Relaxed structures: Sn3Ge5C2

In Sn3Ge5C2, one Ge atom in 25 (next to 2 Ge and 2 Sn) was replaced by P or Sb. All runs used one cell of 50 atoms, in which the atoms and the lattice relaxed.

P substituting for Ge (next to 2 Ge and 2 Sn) in Sn3Ge5C2 (Imm2), 1 in 25, relaxed in r2SCAN:
50
Lattice="-3.9138 -7.6919 0 7.8335 -3.8489 0 1.9599 -5.7704 14.0199" pbc="T T T"
Ge -0.01 -9.599 0.968
Ge 3.924 -9.589 0.961
Ge -0.003 -5.798 0.961
Ge 3.931 -5.788 0.968
Ge 0.001 -1.923 0.961
Ge 1.961 -9.583 2.424
Ge -1.956 -5.769 2.404
Ge 1.96 -5.804 2.424
Ge 5.884 -5.738 2.411
Ge 1.951 -1.958 2.411
Ge -1.939 -7.707 3.831
P 1.96 -7.694 3.836
Ge 5.86 -7.681 3.831
Ge 1.981 -11.511 3.879
Ge 1.94 -3.877 3.879
Sn 3.958 -11.544 5.547
Sn 0.015 -7.693 5.51
Sn 3.906 -7.694 5.51
Sn 7.797 -7.692 5.547
Sn 3.917 -3.848 5.539
Ge 3.92 -13.464 7.211
Ge 0.018 -9.612 7.193
Ge 3.902 -9.612 7.195
Ge 0.019 -5.775 7.195
Ge 3.903 -5.775 7.193
Sn 1.958 -13.472 8.869
Sn 5.883 -13.456 8.869
Sn 1.959 -9.618 8.882
Sn 5.877 -9.618 8.86
Sn 1.962 -5.769 8.882
C -1.948 -11.534 10.074
C 1.955 -11.546 10.074
C 5.873 -11.538 10.072
C 1.96 -7.694 10.08
C 5.881 -7.698 10.072
Sn 3.923 -15.385 11.242
Sn 0.004 -11.54 11.245
Sn 3.918 -11.543 11.242
Sn 7.835 -11.541 11.246
Sn 3.919 -7.695 11.246
Ge -0.008 -13.461 13.002
Ge 3.92 -13.464 12.999
Ge 0.015 -9.618 13.002
Ge 3.922 -9.619 13.002
Ge 7.833 -9.617 13.002
C 1.953 -13.469 13.951
C 5.888 -13.459 13.951
C 1.984 -9.628 13.961
C 5.877 -9.618 13.968
C 9.77 -9.609 13.961

P substituting for Ge (next to 2 Ge and 2 Sn) in Sn3Ge5C2 (Imm2), 1 in 25, relaxed in PBEsol:
50
Lattice="-3.8925 -7.667 0 7.7919 -3.837 0 1.9497 -5.752 14.0154" pbc="T T T"
Ge -0.009 -9.57 0.933
Ge 3.903 -9.557 0.924
Ge -0.002 -5.781 0.924
Ge 3.91 -5.769 0.933
Ge 0.001 -1.917 0.923
Ge 1.951 -9.547 2.404
Ge -1.946 -5.751 2.382
Ge 1.95 -5.792 2.404
Ge 5.855 -5.712 2.391
Ge 1.939 -1.959 2.391
Ge -1.934 -7.685 3.811
P 1.95 -7.669 3.819
Ge 5.834 -7.653 3.811
Ge 1.973 -11.467 3.864
Ge 1.927 -3.871 3.864
Sn 0.016 -7.668 5.5
Sn 3.884 -7.67 5.5
Sn 3.897 -3.836 5.542
Sn 3.939 -11.505 5.553
Sn 7.753 -7.67 5.553
Ge 3.9 -13.421 7.217
Ge 0.019 -9.577 7.194
Ge 3.88 -9.575 7.199
Ge 0.02 -5.763 7.199
Ge 3.882 -5.761 7.194
Sn 1.945 -13.429 8.892
Sn 5.855 -13.414 8.892
Sn 1.948 -9.585 8.905
Sn 5.846 -9.588 8.883
Sn 1.953 -5.753 8.905
C -1.936 -11.498 10.085
C 1.945 -11.508 10.085
C 5.843 -11.502 10.085
C 1.95 -7.669 10.094
C 5.85 -7.674 10.085
Sn 3.903 -15.336 11.245
Sn 0.004 -11.503 11.249
Sn 3.897 -11.507 11.245
Sn 7.793 -11.504 11.25
Sn 3.899 -7.671 11.25
Ge -0.01 -13.417 13.024
Ge 3.9 -13.421 13.021
Ge 0.018 -9.588 13.024
Ge 3.904 -9.59 13.023
Ge 7.789 -9.586 13.023
C 1.943 -13.428 13.937
C 5.857 -13.414 13.937
C 1.975 -9.599 13.95
C 9.718 -9.577 13.95
C 5.846 -9.588 13.959

Sb substituting for Ge (next to 2 Ge and 2 Sn) in Sn3Ge5C2 (Imm2), 1 in 25, relaxed in r2SCAN:
50
Lattice="-3.9273 -7.7441 0 7.8612 -3.8754 0 1.9669 -5.8097 14.0853" pbc="T T T"
Ge -0.022 -9.685 0.925
Ge 3.962 -9.693 0.929
Ge -0.027 -5.799 0.929
Ge 3.957 -5.807 0.925
Ge 0.001 -1.936 0.948
Ge 1.968 -9.801 2.326
Ge 1.968 -5.691 2.326
Ge -1.963 -5.808 2.422
Ge 5.899 -5.822 2.409
Ge 1.963 -1.926 2.409
Ge 1.962 -11.652 3.866
Ge 5.924 -7.75 3.855
Ge -1.989 -7.742 3.855
Sb 1.968 -7.746 3.902
Ge 1.973 -3.84 3.866
Sn 3.917 -11.627 5.561
Sn 0.018 -3.865 5.561
Sn 3.931 -3.874 5.555
Sn -0.157 -7.743 5.687
Sn 4.092 -7.749 5.687
Ge 3.935 -13.556 7.236
Ge 0.002 -9.726 7.269
Ge 3.934 -9.73 7.269
Ge 0.001 -5.762 7.269
Ge 3.934 -5.767 7.269
Sn 5.89 -13.566 8.933
Sn 1.979 -13.546 8.933
Sn 1.969 -9.678 8.942
Sn 5.898 -9.684 8.946
Sn 1.966 -5.814 8.942
C -1.966 -11.621 10.132
C 1.974 -11.615 10.132
C 5.904 -11.626 10.13
C 1.968 -7.746 10.133
C 5.893 -7.742 10.13
Sn 3.933 -15.494 11.299
Sn 0.004 -11.618 11.297
Sn 3.937 -11.618 11.299
Sn 7.862 -11.618 11.3
Sn 3.934 -7.749 11.3
Ge 0.01 -13.556 13.044
Ge 3.935 -13.556 13.048
Ge -0.002 -9.68 13.044
Ge 3.925 -9.685 13.049
Ge 7.871 -9.682 13.049
C 1.973 -13.552 14.005
C 5.896 -13.559 14.005
C 1.95 -9.678 14.002
C 5.898 -9.684 13.994
C 1.985 -5.814 14.002

Sb substituting for Ge (next to 2 Ge and 2 Sn) in Sn3Ge5C2 (Imm2), 1 in 25, relaxed in PBEsol:
50
Lattice="-3.9016 -7.728 0 7.808 -3.8664 0 1.9532 -5.7972 14.0765" pbc="T T T"
Ge -0.024 -9.662 0.884
Ge 3.938 -9.669 0.889
Ge -0.03 -5.789 0.889
Ge 3.932 -5.797 0.884
Ge 0 -1.932 0.906
Ge 1.953 -9.775 2.303
Ge 1.954 -5.684 2.303
Ge -1.95 -5.796 2.401
Ge 5.86 -5.806 2.385
Ge 1.949 -1.925 2.385
Ge 1.948 -11.623 3.843
Ge -1.977 -7.728 3.832
Ge 5.884 -7.731 3.832
Ge 1.96 -3.835 3.843
Sb 1.954 -7.729 3.891
Sn 3.889 -11.603 5.561
Sn 0.018 -3.856 5.561
Sn 3.904 -3.865 5.555
Sn -0.166 -7.727 5.69
Sn 4.073 -7.732 5.69
Ge 3.907 -13.527 7.238
Ge 0.001 -9.708 7.271
Ge 3.906 -9.713 7.271
Ge 3.907 -5.751 7.271
Ge 0.002 -5.746 7.271
Sn 1.965 -13.517 8.958
Sn 5.849 -13.536 8.958
Sn 1.955 -9.656 8.966
Sn 5.858 -9.663 8.968
Sn 1.953 -5.802 8.966
C -1.954 -11.597 10.142
C 1.96 -11.589 10.142
C 5.863 -11.6 10.14
C 1.954 -7.729 10.144
C 5.852 -7.725 10.14
Sn 3.904 -15.462 11.302
Sn 0.003 -11.593 11.299
Sn 3.91 -11.592 11.302
Sn 7.808 -11.591 11.304
Sn 3.908 -7.734 11.304
Ge 0.01 -13.527 13.055
Ge 3.907 -13.527 13.059
Ge -0.004 -9.659 13.055
Ge 3.897 -9.665 13.065
Ge 7.819 -9.66 13.065
C 1.957 -13.522 13.987
C 5.857 -13.531 13.987
C 1.934 -9.657 13.985
C 5.858 -9.663 13.979
C 1.973 -5.801 13.985
